Relaxed structures: SnZrCl6

In SnZrCl6, every Cl atom was replaced by F or I. Each began in the structure of SnZrCl6, and the atoms and the lattice relaxed within its symmetry.

SnZrCl6 (R-3), relaxed in r2SCAN+D3(BJ):
{"group": "R-3", "cell": {"a": 6.463, "c": 18.037}, "sites": [["Cl", "18f", 0.0074, 0.6416, 0.5882], ["Sn", "3b", 0, 0, 0.5], ["Zr", "3a", 0, 0, 0]]}

SnZrF6 (R-3), unstable to distortion according to a learned potential, relaxed in r2SCAN:
{"group": "R-3", "cell": {"a": 6.242, "c": 15.292}, "sites": [["F", "18f", 0.0287, 0.519, 0.7428], ["Sn", "3b", 0, 0, 0.5], ["Zr", "3a", 0, 0, 0]]}

SnZrF6 (R-3), unstable to distortion according to a learned potential, relaxed in PBEsol:
{"group": "R-3", "cell": {"a": 6.224, "c": 15.247}, "sites": [["F", "18f", 0.0286, 0.5187, 0.7429], ["Sn", "3b", 0, 0, 0.5], ["Zr", "3a", 0, 0, 0]]}

SnZrF6 (R-3), unstable to distortion according to a learned potential, relaxed in r2SCAN+D3(BJ):
{"group": "R-3", "cell": {"a": 6.229, "c": 15.261}, "sites": [["F", "18f", 0.0283, 0.5198, 0.7429], ["Sn", "3b", 0, 0, 0.5], ["Zr", "3a", 0, 0, 0]]}

SnZrI6 (R-3), relaxed in r2SCAN:
{"group": "R-3", "cell": {"a": 7.469, "c": 20.433}, "sites": [["I", "18f", 0.009, 0.651, 0.5869], ["Sn", "3b", 0, 0, 0.5], ["Zr", "3a", 0, 0, 0]]}

SnZrI6 (R-3), relaxed in r2SCAN+D3(BJ):
{"group": "R-3", "cell": {"a": 7.377, "c": 20.261}, "sites": [["I", "18f", 0.003, 0.6453, 0.5866], ["Sn", "3b", 0, 0, 0.5], ["Zr", "3a", 0, 0, 0]]}
